Relaxed structures: CsMg2Cd2As3

One point defect at a time was put into CsMg2Cd2As3: Cd-on-As antisite (8-fold site); As vacancy (4-fold site); As interstitial. The perfect cell has 32 atoms. Its lattice was held, and the atoms relaxed.

A neutral Cd-on-As antisite (8-fold site) in CsMg2Cd2As3 (Pmmm), 32-atom cell, spin-polarized, relaxed in r2SCAN:
{"group": "Fmmm", "cell": {"a": 9.019, "b": 17.898, "c": 21.816}, "sites": [["As", "4a", 0, 0, 0], ["As", "8h", 0, 0.2451, 0.5], ["As", "32p", 0.2436, 0.1255, 0.1468], ["Cd", "4b", 0, 0, 0.5], ["Cd", "16j", 0.25, 0.25, 0.0802], ["Cd", "16n", 0.2402, 0, 0.4214], ["Cs", "8c", 0, 0.25, 0.25], ["Cs", "8i", 0, 0, 0.249], ["Mg", "16m", 0, 0.1235, 0.0787], ["Mg", "16m", 0, 0.1278, 0.4122]]}

A neutral Cd-on-As antisite (8-fold site) in CsMg2Cd2As3 (Pmmm), 32-atom cell, spin-polarized, relaxed in PBEsol:
{"group": "Fmmm", "cell": {"a": 8.949, "b": 17.723, "c": 21.396}, "sites": [["As", "4b", 0, 0, 0.5], ["As", "8h", 0, 0.2455, 0], ["As", "32p", 0.244, 0.1253, 0.3497], ["Cd", "4a", 0, 0, 0], ["Cd", "16j", 0.25, 0.25, 0.0816], ["Cd", "16n", 0.2424, 0, 0.0797], ["Cs", "8c", 0, 0.25, 0.25], ["Cs", "8i", 0, 0, 0.2506], ["Mg", "16m", 0, 0.1241, 0.4203], ["Mg", "16m", 0, 0.127, 0.0878]]}

A neutral As vacancy (4-fold site) in CsMg2Cd2As3 (Pmmm), 32-atom cell, relaxed in r2SCAN:
{"group": "Fmm2", "cell": {"a": 9.019, "b": 17.898, "c": 21.816}, "sites": [["As", "4a", 0, 0, 0.4763], ["As", "4a", 0, 0, 0.7686], ["As", "4a", 0, 0, 0.9803], ["As", "8c", 0, 0.2457, 0.2683], ["As", "8c", 0, 0.2489, 0.9809], ["As", "16e", 0.2486, 0.1243, 0.6244], ["Cd", "8c", 0, 0.1088, 0.2132], ["Cd", "8c", 0, 0.1241, 0.5445], ["Cd", "8c", 0, 0.1242, 0.048], ["Cd", "8c", 0, 0.1273, 0.7051], ["Cs", "16e", 0.2439, 0.1289, 0.8762], ["Mg", "8b", 0.25, 0.25, 0.0458], ["Mg", "8b", 0.25, 0.25, 0.2033], ["Mg", "8d", 0.2459, 0, 0.6975], ["Mg", "8d", 0.248, 0, 0.5432]]}

A neutral As vacancy (4-fold site) in CsMg2Cd2As3 (Pmmm), 32-atom cell, relaxed in PBEsol:
{"group": "Fmm2", "cell": {"a": 8.949, "b": 17.723, "c": 21.396}, "sites": [["As", "4a", 0, 0, 0.4731], ["As", "4a", 0, 0, 0.7724], ["As", "4a", 0, 0, 0.9771], ["As", "8c", 0, 0.2456, 0.2722], ["As", "8c", 0, 0.2488, 0.977], ["As", "16e", 0.2484, 0.1245, 0.6246], ["Cd", "8c", 0, 0.1103, 0.2126], ["Cd", "8c", 0, 0.1243, 0.5432], ["Cd", "8c", 0, 0.1243, 0.0468], ["Cd", "8c", 0, 0.1272, 0.7061], ["Cs", "16e", 0.2445, 0.1287, 0.8764], ["Mg", "8b", 0.25, 0.25, 0.0446], ["Mg", "8b", 0.25, 0.25, 0.2048], ["Mg", "8d", 0.2478, 0, 0.5427], ["Mg", "8d", 0.248, 0, 0.7]]}

A neutral As interstitial in CsMg2Cd2As3 (Pmmm), 32-atom cell, spin-polarized, relaxed in r2SCAN:
{"group": "C2/m", "cell": {"a": 9.019, "b": 21.816, "c": 10.021, "beta": 116.74}, "sites": [["As", "2b", 0, 0.5, 0], ["As", "4i", 0.0322, 0, 0.8999], ["As", "4i", 0.2489, 0, 0.5123], ["As", "8j", 0.124, 0.3548, 0.7452], ["As", "8j", 0.1363, 0.1542, 0.7413], ["Cd", "4h", 0, 0.0833, 0.5], ["Cd", "4h", 0, 0.4253, 0.5], ["Cd", "8j", 0.242, 0.4101, 0.005], ["Cs", "4f", 0.25, 0.25, 0.5], ["Cs", "4g", 0, 0.2496, 0], ["Mg", "8j", 0.1239, 0.4217, 0.2502], ["Mg", "8j", 0.1245, 0.0909, 0.2696]]}

A neutral As interstitial in CsMg2Cd2As3 (Pmmm), 32-atom cell, spin-polarized, relaxed in PBEsol:
{"group": "C2/m", "cell": {"a": 8.949, "b": 21.396, "c": 9.927, "beta": 116.79}, "sites": [["As", "2b", 0, 0.5, 0], ["As", "4i", 0.0429, 0, 0.9044], ["As", "4i", 0.2452, 0, 0.5087], ["As", "8j", 0.1213, 0.3508, 0.7427], ["As", "8j", 0.136, 0.1583, 0.7415], ["Cd", "4h", 0, 0.0854, 0.5], ["Cd", "4h", 0, 0.4249, 0.5], ["Cd", "8j", 0.2393, 0.407, 0.0034], ["Cs", "4f", 0.25, 0.25, 0.5], ["Cs", "4g", 0, 0.2493, 0], ["Mg", "8j", 0.1244, 0.0918, 0.2676], ["Mg", "8j", 0.1254, 0.4206, 0.2509]]}
